TiZn6Rh (Fm-3m)

TiZn6Rh was derived from TiIr6Rh (Fm-3m) by replacing Ir by Zn.

The geometry is from r2SCAN (our DFT code, 500 eV cutoff) under symmetry constraints. Single-point runs followed with PBEsol+SOC (VASP). Values from PBEsol (our DFT code) follow a separate relaxation.

Computing times, on virtual CPUs of a shared AMD EPYC server
Method | k-points | One run
r2SCAN (our DFT code) | 9×9×9 | 39 s on 1 CPU
PBEsol (our DFT code) | 9×9×9 | 25 s on 1 CPU
PBEsol+SOC (VASP) | 9×9×9 | not given
One run is the wall time to compute the 8-atom cell from scratch, at fixed geometry with those k-points, plus any analysis of its bands, orbitals and charges, which differs between methods.

The resistivity is only the part that phonons cause in a perfect, ordered crystal, by the Boltzmann equation with harmonic phonons and no thermal expansion. In tests, half of 74 compounds measured 1.1 to 2 times r2SCAN's value, or 1.2 to 2.1 times PBEsol's, in part from their defects. A quarter measured more, carbides often several times as much, and a few about a third less than was computed. The density of states is a broadened average over interpolated bands, and can be 20% or more from the value at the Fermi level itself.

data_TiZn6Rh
_symmetry_space_group_name_H-M 'Fm-3m'
_symmetry_Int_Tables_number 225
_cell_length_a 7.661
_cell_length_b 7.661
_cell_length_c 7.661
_cell_angle_alpha 90
_cell_angle_beta 90
_cell_angle_gamma 90
loop_
_atom_site_label
_atom_site_fract_x
_atom_site_fract_y
_atom_site_fract_z
Ti1 0 0 0
Rh1 0 0 0.5
Zn1 0 0.25 0.25

Formation energy (eV/atom): r2SCAN gives −0.200, PBEsol gives −0.180
Volume per atom (Å³): r2SCAN gives 14.05, PBEsol gives 13.81
Resistivity from phonons at 300 K (mean over directions), in μΩ cm: r2SCAN gives 39.8, PBEsol gives 45.5
Bulk modulus (GPa): PBEsol gives 128
Density of states at E_F (states/eV per atom): r2SCAN gives 0.55, PBEsol gives 0.66, PBEsol+SOC gives 0.70
Shear modulus (GPa): PBEsol gives 52

It has no band gap in r2SCAN.

At 0 K, r2SCAN finds no imaginary vibration in a supercell of 64 atoms.